Relaxed structures: Fe4Co3Ni

In Fe4Co3Ni, every Ni atom was replaced by Pd or Pt. Each began in the structure of Fe4Co3Ni, and the atoms and the lattice relaxed within its symmetry.

Fe4Co3Ni (P4/mmm), spin-polarized, relaxed in PBE (VASP):
{"group": "P4/mmm", "cell": {"a": 5.667, "c": 2.866}, "sites": [["Co", "1d", 0.5, 0.5, 0.5], ["Co", "2e", 0, 0.5, 0.5], ["Fe", "4j", 0.2516, 0.2516, 0], ["Ni", "1b", 0, 0, 0.5]]}

Fe4Co3Pd (P4/mmm), spin-polarized, relaxed in PBE (VASP):
{"group": "P4/mmm", "cell": {"a": 5.8, "c": 2.889}, "sites": [["Co", "1d", 0.5, 0.5, 0.5], ["Co", "2e", 0, 0.5, 0.5], ["Fe", "4j", 0.2622, 0.2622, 0], ["Pd", "1b", 0, 0, 0.5]]}

Fe4Co3Pt (P4/mmm), spin-polarized, relaxed in PBE (VASP):
{"group": "P4/mmm", "cell": {"a": 5.819, "c": 2.879}, "sites": [["Co", "1d", 0.5, 0.5, 0.5], ["Co", "2e", 0, 0.5, 0.5], ["Fe", "4j", 0.2633, 0.2633, 0], ["Pt", "1b", 0, 0, 0.5]]}

Fe4Co3Pd (P4/mmm), held on the lattice of Fe4Co3Ni, spin-polarized, relaxed in PBE (VASP):
{"group": "P4/mmm", "cell": {"a": 5.666, "c": 2.867}, "sites": [["Co", "1d", 0.5, 0.5, 0.5], ["Co", "2e", 0, 0.5, 0.5], ["Fe", "4j", 0.2621, 0.2621, 0], ["Pd", "1b", 0, 0, 0.5]]}
